Relaxed structures: TiB2

In TiB2, every B atom was replaced by C or Ga. Each began in the structure of TiB2, and the atoms and the lattice relaxed within its symmetry.

TiC2 (P6/mmm), unstable to distortion according to a learned potential, relaxed in PBE (GPAW):
{"group": "P6/mmm", "cell": {"a": 2.671, "c": 3.865}, "sites": [["C", "2d", "1/3", "2/3", 0.5], ["Ti", "1a", 0, 0, 0]]}

TiC2 (P6/mmm), unstable to distortion according to a learned potential, relaxed in SCAN (VASP):
{"group": "P6/mmm", "cell": {"a": 2.653, "c": 3.899}, "sites": [["C", "2d", "1/3", "2/3", 0.5], ["Ti", "1a", 0, 0, 0]]}

TiGa2 (P6/mmm), spin-polarized, unstable to distortion according to a learned potential, relaxed in PBE (GPAW):
{"group": "P6/mmm", "cell": {"a": 4.361, "c": 2.927}, "sites": [["Ga", "2d", "1/3", "2/3", 0.5], ["Ti", "1a", 0, 0, 0]]}

TiGa2 (P6/mmm), spin-polarized, unstable to distortion according to a learned potential, relaxed in SCAN (VASP):
{"group": "P6/mmm", "cell": {"a": 4.271, "c": 2.909}, "sites": [["Ga", "2d", "1/3", "2/3", 0.5], ["Ti", "1a", 0, 0, 0]]}

TiC2 (P6/mmm), held on the lattice of TiB2, relaxed in PBE (GPAW):
{"group": "P6/mmm", "cell": {"a": 3.032, "c": 3.228}, "sites": [["C", "2d", "1/3", "2/3", 0.5], ["Ti", "1a", 0, 0, 0]]}

TiC2 (P6/mmm), held on the lattice of TiB2, relaxed in SCAN (VASP):
{"group": "P6/mmm", "cell": {"a": 3.018, "c": 3.232}, "sites": [["C", "2d", "1/3", "2/3", 0.5], ["Ti", "1a", 0, 0, 0]]}
